Relaxed structures: BeSe

In BeSe, one Se atom in 27 was replaced by Ge, I or Bi. All runs used one cell of 54 atoms, in which the atoms and the lattice relaxed.

BeSe (F-43m), relaxed in BEEF-vdW (VASP):
{"group": "F-43m", "cell": {"a": 5.198}, "sites": [["Be", "4a", 0, 0, 0], ["Se", "4d", 0.25, 0.25, 0.75]]}

Ge substituting for Se in BeSe (F-43m), 1 in 27, spin-polarized, relaxed in r2SCAN (our DFT code):
{"group": "F-43m", "cell": {"a": 15.505}, "sites": [["Be", "4a", 0, 0, 0], ["Be", "16e", 0.164, 0.164, 0.664], ["Be", "16e", 0.1667, 0.1667, 0.3333], ["Be", "24f", 0, 0, 0.3334], ["Be", "48h", 0.0001, 0.1667, 0.1667], ["Ge", "4d", 0.25, 0.25, 0.75], ["Se", "16e", 0.0833, 0.0833, 0.4167], ["Se", "16e", 0.0833, 0.0833, 0.0833], ["Se", "24g", 0.0834, 0.25, 0.25], ["Se", "48h", 0.083, 0.083, 0.7503]]}

Ge substituting for Se in BeSe (F-43m), 1 in 27, spin-polarized, relaxed in PBEsol (our DFT code):
{"group": "F-43m", "cell": {"a": 15.403}, "sites": [["Be", "4a", 0, 0, 0], ["Be", "16e", 0.1641, 0.1641, 0.6641], ["Be", "16e", 0.1667, 0.1667, 0.3333], ["Be", "24f", 0, 0, 0.3334], ["Be", "48h", 0.0001, 0.1667, 0.1667], ["Ge", "4d", 0.25, 0.25, 0.75], ["Se", "16e", 0.0833, 0.0833, 0.0833], ["Se", "16e", 0.0834, 0.0834, 0.4166], ["Se", "24g", 0.0834, 0.25, 0.25], ["Se", "48h", 0.083, 0.083, 0.7504]]}

Ge substituting for Se in BeSe (F-43m), 1 in 27, spin-polarized, relaxed in BEEF-vdW (VASP):
{"group": "F-43m", "cell": {"a": 15.613}, "sites": [["Be", "4a", 0, 0, 0], ["Be", "16e", 0.164, 0.164, 0.664], ["Be", "16e", 0.1667, 0.1667, 0.3333], ["Be", "24f", 0, 0, 0.3334], ["Be", "48h", 0.0002, 0.1667, 0.1667], ["Ge", "4d", 0.25, 0.25, 0.75], ["Se", "16e", 0.0833, 0.0833, 0.4167], ["Se", "16e", 0.0833, 0.0833, 0.0833], ["Se", "24g", 0.0834, 0.25, 0.25], ["Se", "48h", 0.083, 0.083, 0.7503]]}

I substituting for Se in BeSe (F-43m), 1 in 27, relaxed in r2SCAN (our DFT code):
{"group": "F-43m", "cell": {"a": 15.545}, "sites": [["Be", "4a", 0, 0, 0], ["Be", "16e", 0.1564, 0.1564, 0.6564], ["Be", "16e", 0.1669, 0.1669, 0.3331], ["Be", "24f", 0, 0, 0.3343], ["Be", "48h", 0.0009, 0.167, 0.167], ["I", "4d", 0.25, 0.25, 0.75], ["Se", "16e", 0.0833, 0.0833, 0.0833], ["Se", "16e", 0.0835, 0.0835, 0.4165], ["Se", "24g", 0.0836, 0.25, 0.25], ["Se", "48h", 0.0821, 0.0821, 0.7503]]}

I substituting for Se in BeSe (F-43m), 1 in 27, relaxed in PBEsol (our DFT code):
{"group": "F-43m", "cell": {"a": 15.441}, "sites": [["Be", "4a", 0, 0, 0], ["Be", "16e", 0.1569, 0.1569, 0.6569], ["Be", "16e", 0.167, 0.167, 0.333], ["Be", "24f", 0, 0, 0.3343], ["Be", "48h", 0.0009, 0.167, 0.167], ["I", "4d", 0.25, 0.25, 0.75], ["Se", "16e", 0.0833, 0.0833, 0.0833], ["Se", "16e", 0.0836, 0.0836, 0.4164], ["Se", "24g", 0.0836, 0.25, 0.25], ["Se", "48h", 0.0821, 0.0821, 0.7505]]}

I substituting for Se in BeSe (F-43m), 1 in 27, relaxed in BEEF-vdW (VASP):
{"group": "F-43m", "cell": {"a": 15.651}, "sites": [["Be", "4a", 0, 0, 0], ["Be", "16e", 0.1564, 0.1564, 0.6564], ["Be", "16e", 0.1669, 0.1669, 0.3331], ["Be", "24f", 0, 0, 0.3343], ["Be", "48h", 0.0009, 0.167, 0.167], ["I", "4d", 0.25, 0.25, 0.75], ["Se", "16e", 0.0833, 0.0833, 0.0833], ["Se", "16e", 0.0835, 0.0835, 0.4165], ["Se", "24g", 0.0836, 0.25, 0.25], ["Se", "48h", 0.0821, 0.0821, 0.7503]]}

Bi substituting for Se in BeSe (F-43m), 1 in 27, spin-polarized, relaxed in r2SCAN (our DFT code):
{"group": "F-43m", "cell": {"a": 15.564}, "sites": [["Be", "4a", 0, 0, 0], ["Be", "16e", 0.1597, 0.1597, 0.6597], ["Be", "16e", 0.1666, 0.1666, 0.3334], ["Be", "24f", 0, 0, 0.3333], ["Be", "48h", 0.0004, 0.1668, 0.1668], ["Bi", "4d", 0.25, 0.25, 0.75], ["Se", "16e", 0.0833, 0.0833, 0.4167], ["Se", "16e", 0.0834, 0.0834, 0.0834], ["Se", "24g", 0.0835, 0.25, 0.25], ["Se", "48h", 0.0818, 0.0818, 0.7502]]}

Bi substituting for Se in BeSe (F-43m), 1 in 27, spin-polarized, relaxed in PBEsol (our DFT code) (doubtful):
{"group": "F-43m", "cell": {"a": 15.461}, "sites": [["Be", "4a", 0, 0, 0], ["Be", "16e", 0.1596, 0.1596, 0.6596], ["Be", "16e", 0.1666, 0.1666, 0.3334], ["Be", "24f", 0, 0, 0.3334], ["Be", "48h", 0.0003, 0.1668, 0.1668], ["Bi", "4d", 0.25, 0.25, 0.75], ["Se", "16e", 0.0833, 0.0833, 0.4167], ["Se", "16e", 0.0834, 0.0834, 0.0834], ["Se", "24g", 0.0835, 0.25, 0.25], ["Se", "48h", 0.0818, 0.0818, 0.7502]]}

Bi substituting for Se in BeSe (F-43m), 1 in 27, spin-polarized, relaxed in BEEF-vdW (VASP):
{"group": "F-43m", "cell": {"a": 15.674}, "sites": [["Be", "4a", 0, 0, 0], ["Be", "16e", 0.1595, 0.1595, 0.6595], ["Be", "16e", 0.1666, 0.1666, 0.3334], ["Be", "24f", 0, 0, 0.3333], ["Be", "48h", 0.0004, 0.1668, 0.1668], ["Bi", "4d", 0.25, 0.25, 0.75], ["Se", "16e", 0.0833, 0.0833, 0.4167], ["Se", "16e", 0.0834, 0.0834, 0.0834], ["Se", "24g", 0.0835, 0.25, 0.25], ["Se", "48h", 0.0818, 0.0818, 0.7501]]}
